Relaxed structures from a DFT study of interstitial W in As2Se3 (C2/m)

They can include metastable forms and reference structures, such as a clean host or a free molecule. Learned potentials proposed many of the starting structures, and made any amorphous part.

A periodic cell (As20Se30W, charge +2), relaxed in r2SCAN+rVV10 with forces of up to 0.11 eV/Å left:
51
Lattice="-0.8078 0 9.4708 6.8407 -9.333 0.0162 6.8407 9.333 0.0162" pbc="T T T"
Se 5.175 -5.561 0.179
Se 5.044 -1.761 0.169
Se 4.977 1.871 0.345
Se 5.061 5.548 0.325
Se 11.781 0.027 0.446
As 9.74 3.856 0.974
As 2.665 -1.708 1.307
As 9.431 -0.001 1.324
As 2.624 1.939 1.322
As 9.569 -3.718 1.404
Se 7.216 -3.774 2.683
Se 7.111 7.475 2.681
Se 7.029 -7.399 2.762
Se 6.946 -0.151 2.788
Se 4.22 -3.283 3.025
Se 7.205 3.617 2.958
Se 10.297 -1.838 3.213
Se 3.368 0.044 3.201
Se 3.484 3.726 3.176
Se 10.118 1.756 3.406
W 9.68 4.306 3.523
As 1.112 0.049 4.049
As 8.112 -5.638 4.146
As 8.069 -1.961 4.117
As 7.827 1.568 4.265
As 7.752 5.697 4.34
As 4.742 -5.504 5.234
As 4.759 -1.675 5.395
As 4.794 1.939 5.459
As 4.846 5.582 5.472
As 11.756 -0.071 5.571
Se 9.373 3.806 6.11
Se 2.53 1.914 6.231
Se 2.48 -1.825 6.286
Se 9.413 -3.711 6.396
Se 9.467 -0.054 6.384
Se 5.745 -3.585 6.546
Se 5.72 0.109 6.892
Se 5.766 3.729 6.85
Se 5.783 7.365 6.877
Se 5.828 -7.798 7.105
As 3.399 -3.51 7.987
As 10.123 -1.927 8.19
As 3.315 0.124 8.196
As 10.454 1.735 8.22
As 3.327 3.794 8.223
Se 7.91 5.638 9.108
Se 7.815 -5.555 9.243
Se 7.811 -1.869 9.207
Se 0.938 -0.007 9.254
Se 7.795 2.038 9.39

A periodic cell (As20Se30W, charge +1, net moment 1 μB), relaxed in r2SCAN+rVV10:
51
Lattice="-0.8078 0 9.4708 6.8407 -9.333 0.0162 6.8407 9.333 0.0162" pbc="T T T"
Se 5.045 -1.744 0.207
Se 5.095 5.557 0.236
Se 11.867 0.053 0.341
Se 5.022 -5.637 0.367
Se 4.999 1.867 0.445
As 2.381 -2.027 1.272
As 9.324 -3.639 1.354
As 9.52 0.075 1.361
As 9.544 3.661 1.362
As 2.672 1.937 1.587
Se 6.943 7.177 2.326
Se 7.075 -3.564 2.506
Se 7.002 3.649 2.598
Se 7.05 0.016 2.68
Se 7.223 -7.557 3.109
Se 3.298 -3.778 3.109
Se 10.196 1.907 3.161
Se 10.246 -1.831 3.354
Se 3.61 -0.051 3.391
Se 3.542 3.673 3.422
As 7.83 5.573 3.892
As 7.947 -1.859 4.021
As 7.864 1.872 4.076
As 8.125 -5.687 4.37
As 1.442 -0.131 4.39
As 4.974 2.11 4.976
As 5.202 -2.244 5.44
As 11.544 -0.059 5.387
As 4.857 5.691 5.45
As 4.861 -5.703 5.493
W 3.335 0.499 6.002
Se 2.843 -2.049 6.13
Se 9.429 3.756 6.323
Se 9.453 -3.689 6.374
Se 9.342 -0.013 6.353
Se 1.834 2.228 6.467
Se 5.787 -0.24 6.593
Se 5.701 3.748 6.725
Se 5.821 7.546 6.761
Se 5.641 -7.573 6.867
Se 5.979 -4.027 6.933
As 10.073 1.809 8.107
As 3.319 3.882 8.22
As 3.436 -3.794 8.258
As 10.263 -1.864 8.299
As 3.222 0.1 8.53
Se 7.894 5.614 9.058
Se 7.869 -1.916 9.202
Se 7.762 1.758 9.188
Se 0.921 0.1 9.304
Se 7.802 -5.58 9.419

A periodic cell (As20Se30W, charge -1, net moment 1 μB), relaxed in r2SCAN+rVV10 with forces of up to 0.10 eV/Å left:
51
Lattice="-0.8078 0 9.4708 6.8407 -9.333 0.0162 6.8407 9.333 0.0162" pbc="T T T"
Se 5.324 -5.599 0.114
Se 5.179 -1.885 0.232
Se 12.016 0.024 0.252
Se 5.099 1.863 0.278
Se 5.098 5.605 0.277
As 9.851 3.734 1.09
As 2.796 -1.913 1.236
As 9.634 0.057 1.258
As 9.619 -3.696 1.391
As 2.777 1.839 1.368
Se 7.039 3.734 2.473
Se 7.232 -7.556 2.737
Se 7.229 -3.642 2.738
Se 7.225 -0.019 2.756
Se 7.228 7.483 2.752
Se 3.622 -3.799 3.3
Se 10.453 -1.864 3.308
Se 3.604 0.001 3.292
Se 10.467 1.939 3.309
Se 3.475 3.73 3.311
As 8.028 -5.599 4.085
As 1.356 -0.055 4.136
As 8.203 -1.812 4.152
As 7.137 2.08 4.239
As 7.136 5.388 4.239
W 9.038 3.734 4.445
As 4.784 -5.592 4.466
As 4.855 -1.837 5.352
As 11.702 -0.034 5.372
As 4.528 1.879 5.358
As 4.527 5.584 5.36
Se 2.633 -1.88 6.284
Se 9.476 0.012 6.298
Se 9.165 -3.714 6.523
Se 2.326 1.848 6.505
Se 5.746 -3.711 6.646
Se 5.756 -7.501 6.661
Se 5.741 0.117 6.718
Se 8.948 3.734 6.735
Se 5.736 7.349 6.718
Se 5.521 3.732 6.78
As 3.693 -3.668 8.037
As 10.22 -1.9 8.113
As 3.388 0.036 8.091
As 10.543 1.803 8.054
As 3.326 3.733 8.213
Se 7.912 -1.812 9.306
Se 1.074 -0.058 9.288
Se 7.946 1.867 9.276
Se 7.95 5.603 9.269
Se 7.815 -5.598 9.417
